Relaxed structures: Sn3GeO4

In Sn3GeO4, every Sn atom was replaced by Mg or Pb. Each began in the structure of Sn3GeO4, and the atoms and the lattice relaxed within its symmetry.

Pb3GeO4 (Cm), unstable to distortion according to a learned potential, relaxed in rev-vdW-DF2 (VASP):
{"group": "Cm", "cell": {"a": 5.063, "b": 4.921, "c": 11.557, "beta": 91.23}, "sites": [["Ge", "2a", 0.4977, 0.5, 0.0049], ["O", "2a", 0.0785, 0.5, 0.545], ["O", "2a", 0.0837, 0, 0.6926], ["O", "2a", 0.3655, 0, 0.0359], ["O", "2a", 0.4218, 0.5, 0.1683], ["Pb", "2a", 0.0315, 0, 0.5013], ["Pb", "2a", 0.0464, 0.5, 0.7433], ["Pb", "2a", 0.4749, 0, 0.2255]]}

Pb3GeO4 (Cm), held on the lattice of Sn3GeO4, relaxed in rev-vdW-DF2 (VASP):
{"group": "Cm", "cell": {"a": 5.024, "b": 4.623, "c": 11.831, "beta": 91.31}, "sites": [["Ge", "2a", 0.0006, 0, 0.0039], ["O", "2a", 0.0754, 0.5, 0.5502], ["O", "2a", 0.0811, 0, 0.6876], ["O", "2a", 0.3759, 0, 0.0387], ["O", "2a", 0.426, 0.5, 0.1648], ["Pb", "2a", 0.0227, 0, 0.4992], ["Pb", "2a", 0.0396, 0.5, 0.7458], ["Pb", "2a", 0.4787, 0, 0.2268]]}
